Crystal record: Sc4IrCuAl2 (R-3m)

The starting structure is that of Sc2IrAl (Fm-3m), with half of the Ir replaced by Cu in one ordered arrangement.

How was it computed?
GPAW relaxed the cell in PBE, with GPAW's PBE PAW data sets, plane waves to 550 eV, Gaussian smearing of 0.1 eV. A copy was also relaxed with the machine-learned potential SevenNet-0.

Computing times, on virtual CPUs of a shared server
Method | k-points | One run
PBE (GPAW) | 9×9×9 | 5.8 min on 8 CPUs
SevenNet-0 | n/a | under 1 s on 1 CPU
One run is the wall time to compute the 8-atom cell from scratch, at fixed geometry with those k-points, plus any analysis of its bands, orbitals and charges, which differs between methods.

The density of states is a broadened average over interpolated bands, and can be 20% or more from the value at the Fermi level itself. The k-mesh alone can make changes of about 3% in the density of states, so its trend here is hardly resolved.

Where are the atoms?
The crystal is trigonal (R-3m). Its primitive cell in POSCAR format:
Sc4IrCuAl2
1.0
4.6894 0 0
2.3447 4.0612 0
-2.3447 -1.3537 7.6506
Al Sc Cu Ir
2 4 1 1
Direct
0.749 0.749 0.2471
0.251 0.251 0.7529
0.3759 0.3759 0.1276
0.1254 0.1254 0.3763
0.8746 0.8746 0.6237
0.6241 0.6241 0.8724
0 0 0
0.5 0.5 0.5

What does the calculation predict?
Formation energy (eV/atom): PBE gives −0.544, SevenNet-0 gives −0.563
Volume per atom (Å³): PBE gives 18.21, SevenNet-0 gives 18.38
Bulk modulus (GPa): SevenNet-0 gives 92
Density of states at E_F (states/eV per atom): PBE gives 0.60

It has no band gap in PBE.

What is known of its stability?
At 0 K, SevenNet-0 finds a vibration that is very soft or unstable.